Computed properties of Zr4GaSi (P4/mcc)

The starting structure is a calculated one from the Alexandria database (agm003756943).

We optimised the atoms and lattice with plane-wave r2SCAN in our DFT code, keeping the symmetry. We then ran the hybrid HSE06 (our DFT code) on the result. For comparison we relaxed it with PBEsol (our DFT code) and the machine-learned potential SevenNet-0.

Computing times, on virtual CPUs of a shared AMD EPYC server
Method | k-points | One run
r2SCAN (our DFT code) | 5×5×6 | 48 s on 1 CPU
r2SCAN (GPAW) | 5×5×6 | not given
PBEsol (our DFT code) | 5×5×6 | 32 s on 1 CPU
r2SCAN+SOC (our DFT code) | 5×5×6 | 59 s on 2 CPUs
HSE06 (our DFT code) | 5×5×6 | 65 s on 6 CPUs
SevenNet-0 | n/a | under 1 s on 1 CPU
One run is the wall time to compute the 12-atom cell from scratch, at fixed geometry with those k-points, plus any analysis of its bands, orbitals and charges, which differs between methods.

HSE06 tends to make a metal's bands too wide and its moments too large, so a GGA is often nearer to measurement. The density of states is a broadened average over interpolated bands, and can be 20% or more from the value at the Fermi level itself.

Property | r2SCAN | HSE06 | PBEsol | SevenNet-0
Formation energy (eV/atom) | −0.689 | n/a | −0.680 | −0.601
Volume per atom (Å³) | 19.87 | n/a | 19.26 | 20.11
Bulk modulus (GPa) | n/a | n/a | 124 | 109
Density of states within 0.4 eV of E_F (states/eV per atom) | 0.76 | 0.61 | 0.83 | n/a
Shear modulus (GPa) | n/a | n/a | 76 | 31
Debye temperature from elasticity (K) | n/a | n/a | 417 | 274
Highest phonon at Γ (cm⁻¹) | n/a | n/a | 330 | 330

It has no band gap in r2SCAN, and the states at the Fermi level are mainly Zr d. It has none in HSE06 either.

At 0 K, PBEsol finds no imaginary vibration at the zone centre.

The crystal is tetragonal (P4/mcc). Its primitive cell in POSCAR format:
Zr4GaSi
1.0
6.6696 0 0
0 6.6696 0
0 0 5.3608
Si Ga Zr
2 2 8
Direct
0.5 0.5 0.25
0.5 0.5 0.75
0 0 0.25
0 0 0.75
0.1588 0.348 0
0.8412 0.652 0
0.652 0.1588 0
0.348 0.8412 0
0.1588 0.652 0.5
0.8412 0.348 0.5
0.652 0.8412 0.5
0.348 0.1588 0.5